Relaxed structures: U2Ni2In

Films of U2Ni2In with (100) faces were cut to different thicknesses. Each has the bulk's composition, and bare surfaces. Indices refer to the conventional cell of the ordered crystal (P4/mbm). The in-plane lattice was held at the bulk's, and all atoms relaxed.

U2Ni2In (P4/mbm), spin-polarized, relaxed in LDA:
{"group": "P4/mbm", "cell": {"a": 7.372, "c": 3.259}, "sites": [["In", "2a", 0, 0, 0], ["Ni", "4g", 0.1318, 0.6318, 0], ["U", "4h", 0.1664, 0.3336, 0.5]]}

U2Ni2In (P4/mbm), spin-polarized, relaxed in r2SCAN (doubtful):
{"group": "P4/mbm", "cell": {"a": 7.47, "c": 3.534}, "sites": [["In", "2a", 0, 0, 0], ["Ni", "4g", 0.1289, 0.6289, 0], ["U", "4h", 0.1681, 0.3319, 0.5]]}

The (100) surface of U2Ni2In (P4/mbm), 3.7 Å film, spin-polarized, relaxed in PBEsol:
5
Lattice="7.4462 0 0 0 3.286 0 0 0 15.4938" pbc="T T F"
Ni 6.119 0 6.729
U 0.937 1.643 6.88
In 3.723 0 7.747
U 6.51 1.643 8.614
Ni 1.327 0 8.764

The (100) surface of U2Ni2In (P4/mbm), 3.7 Å film, spin-polarized, relaxed in LDA:
5
Lattice="7.3806 0 0 0 3.2517 0 0 0 15.4938" pbc="T T F"
Ni 6.062 0 6.755
U 0.924 1.626 6.88
In 3.69 0 7.747
U 6.457 1.626 8.613
Ni 1.319 0 8.739

The (100) surface of U2Ni2In (P4/mbm), 3.7 Å film, spin-polarized, relaxed in r2SCAN (doubtful):
5
Lattice="7.4698 0 0 0 3.5341 0 0 0 15.4938" pbc="T T F"
U 0.954 1.767 6.312
Ni 6.282 0 7.345
In 3.735 0 7.747
Ni 1.188 0 8.148
U 6.516 1.767 9.182

The (100) surface of U2Ni2In (P4/mbm), 7.4 Å film, spin-polarized, relaxed in PBEsol:
10
Lattice="7.4462 0 0 0 3.286 0 0 0 19.2168" pbc="T T F"
U 1.206 1.643 6.666
Ni 6.539 0 7.17
In 3.883 0 7.469
Ni 0.864 0 8.91
U 6.123 1.643 9.13
U 2.4 1.643 10.087
Ni 4.587 0 10.307
In 0.16 0 11.748
Ni 2.815 0 12.047
U 4.929 1.643 12.551

The (100) surface of U2Ni2In (P4/mbm), 7.4 Å film, spin-polarized, relaxed in LDA:
10
Lattice="7.3806 0 0 0 3.2517 0 0 0 19.2168" pbc="T T F"
U 1.195 1.626 6.714
Ni 6.488 0 7.192
In 3.861 0 7.454
Ni 0.849 0 8.922
U 6.059 1.626 9.14
U 2.369 1.626 10.077
Ni 4.54 0 10.294
In 0.17 0 11.762
Ni 2.797 0 12.025
U 4.885 1.626 12.503

The (100) surface of U2Ni2In (P4/mbm), 11.2 Å film, spin-polarized, relaxed in PBEsol (doubtful):
15
Lattice="7.4462 0 0 0 3.286 0 0 0 22.9398" pbc="T T F"
U 1.167 1.643 6.652
Ni 6.495 0 7.147
In 3.853 0 7.252
Ni 0.864 0 8.85
U 5.994 1.643 9.066
U 2.499 1.643 10.05
Ni 4.669 0 10.622
In 0 0 11.47
Ni 2.777 0 12.318
U 4.947 1.643 12.89
U 1.452 1.643 13.874
Ni 6.582 0 14.09
In 3.593 0 15.688
Ni 0.951 0 15.792
U 6.279 1.643 16.288

The (100) surface of U2Ni2In (P4/mbm), 11.2 Å film, spin-polarized, relaxed in LDA (doubtful):
15
Lattice="7.3806 0 0 0 3.2517 0 0 0 22.9398" pbc="T T F"
U 1.165 1.626 6.739
In 3.841 0 7.197
Ni 6.451 0 7.209
Ni 0.858 0 8.896
U 5.913 1.626 9.091
U 2.488 1.626 10.051
Ni 4.632 0 10.642
In 0 0 11.47
Ni 2.749 0 12.297
U 4.893 1.626 12.889
U 1.467 1.626 13.849
Ni 6.522 0 14.044
Ni 0.929 0 15.731
In 3.539 0 15.742
U 6.215 1.626 16.201
